Relaxed structures: Ga2AlSb3

The amount of Te in Ga2AlSb3 was varied, by putting it in place of one Sb atom (site 3 of 6) in cells of 24 and 12 atoms. In each cell the atoms and the lattice relaxed.

Ga2AlSb3 (Cm), relaxed in r2SCAN (VASP):
{"group": "Cm", "cell": {"a": 22.581, "b": 4.354, "c": 7.528, "beta": 109.4}, "sites": [["Al", "2a", 0.0002, 0, 0.0005], ["Al", "2a", 0.3333, 0, 0.0006], ["Ga", "2a", 0, 0.5, 0.5008], ["Ga", "2a", 0.1667, 0, 0.4997], ["Ga", "2a", 0.1667, 0.5, 0.9999], ["Ga", "2a", 0.3329, 0.5, 0.4989], ["Sb", "2a", 0.125, 0.5, 0.625], ["Sb", "2a", 0.1255, 0, 0.125], ["Sb", "2a", 0.2913, 0.5, 0.125], ["Sb", "2a", 0.2916, 0, 0.6242], ["Sb", "2a", 0.458, 0.5, 0.6239], ["Sb", "2a", 0.4587, 0, 0.1265]]}

Te substituting for Sb (site 3 of 6) in Ga2AlSb3 (Cm), 8.33% Te, relaxed in r2SCAN (VASP):
24
Lattice="0.0255 -8.7401 -0.0221 -2.4999 -4.3446 7.1665 -8.7973 2.1928 -7.1707" pbc="T T T"
Sb -8.795 -6.537 -4.514
Sb -8.815 -2.168 -4.501
Ga -6.275 -2.188 -3.727
Ga -6.297 -6.555 -3.601
Ga -10.045 0.02 -3.591
Sb -10.029 -8.718 -0.934
Sb -2.511 -8.709 -0.933
Sb -6.238 -6.531 -0.92
Sb -2.508 -4.377 -0.924
Sb -10.044 -4.327 -0.923
Te -6.263 -2.162 -0.917
Al -7.536 -8.679 0.016
Al 0.007 -8.744 -0.018
Al -11.278 -6.526 -0.016
Ga -3.739 -6.544 0.011
Al -7.55 -4.392 0.021
Ga -3.642 -2.18 0.066
Sb -3.751 -10.899 2.7
Sb -7.495 -8.741 2.683
Sb -3.747 -6.531 2.675
Sb -7.511 -4.309 2.691
Ga -4.983 -8.708 3.575
Ga -1.236 -6.556 3.569
Ga -5 -4.362 3.587

Te substituting for Sb (site 3 of 6) in Ga2AlSb3 (Cm), 8.33% Te, relaxed in PBE (VASP):
24
Lattice="0.0275 -8.8438 -0.0159 -2.5348 -4.4009 7.2527 -8.8979 2.2257 -7.2465" pbc="T T T"
Sb -8.896 -6.61 -4.558
Sb -8.927 -2.187 -4.547
Ga -6.354 -2.205 -3.767
Ga -6.369 -6.626 -3.634
Ga -10.15 -4.411 -3.629
Sb -10.151 -8.82 -0.925
Sb -2.528 -8.812 -0.933
Sb -6.317 -6.609 -0.92
Sb -10.164 -4.378 -0.917
Sb -2.526 -4.429 -0.925
Te -6.343 -2.186 -0.915
Al -7.629 -8.781 0.025
Al -11.406 -6.601 0.001
Ga -3.782 -6.62 0.018
Al -7.643 -4.444 0.029
Al -0.012 -0.006 0.004
Ga -3.679 -2.205 0.07
Sb -3.8 -11.032 2.74
Sb -7.587 -8.844 2.722
Sb -3.793 -6.61 2.713
Sb -7.601 -4.357 2.728
Ga -1.241 -11.041 3.609
Ga -5.043 -8.81 3.626
Ga -5.059 -4.419 3.634

Te substituting for Sb (site 3 of 6) in Ga2AlSb3 (Cm), 16.7% Te, relaxed in r2SCAN (VASP):
12
Lattice="0.0003 -4.4349 -0.0033 2.4525 -0.0056 -7.136 8.8162 2.2222 7.2196" pbc="T T T"
Sb 2.419 -0.002 -4.465
Ga 4.959 -0.003 -3.682
Ga 1.233 -2.22 -3.573
Sb 1.238 -2.218 -0.895
Te 4.996 -0.001 -0.856
Sb 8.736 -2.219 -0.842
Al 3.726 -2.218 0.056
Ga 7.621 -0.002 0.132
Sb 3.8 -2.215 2.717
Sb 7.517 0.002 2.789
Ga 6.307 -2.216 3.629
Al 8.814 2.221 7.216

Te substituting for Sb (site 3 of 6) in Ga2AlSb3 (Cm), 16.7% Te, relaxed in PBE (VASP):
12
Lattice="0 -4.4776 -0.0024 2.5158 -0.004 -7.236 8.9339 2.2426 7.2827" pbc="T T T"
Sb 2.47 -0.002 -4.534
Ga 5.047 -0.006 -3.751
Ga 1.265 -2.242 -3.622
Sb 1.254 -2.238 -0.905
Sb 8.895 -2.236 -0.882
Te 5.069 -0.001 -0.882
Al 0.001 0 0.001
Al 3.77 -2.24 0.051
Ga 7.744 0.003 0.104
Sb 3.86 -2.241 2.74
Sb 7.633 0.003 2.795
Ga 6.402 -2.237 3.656
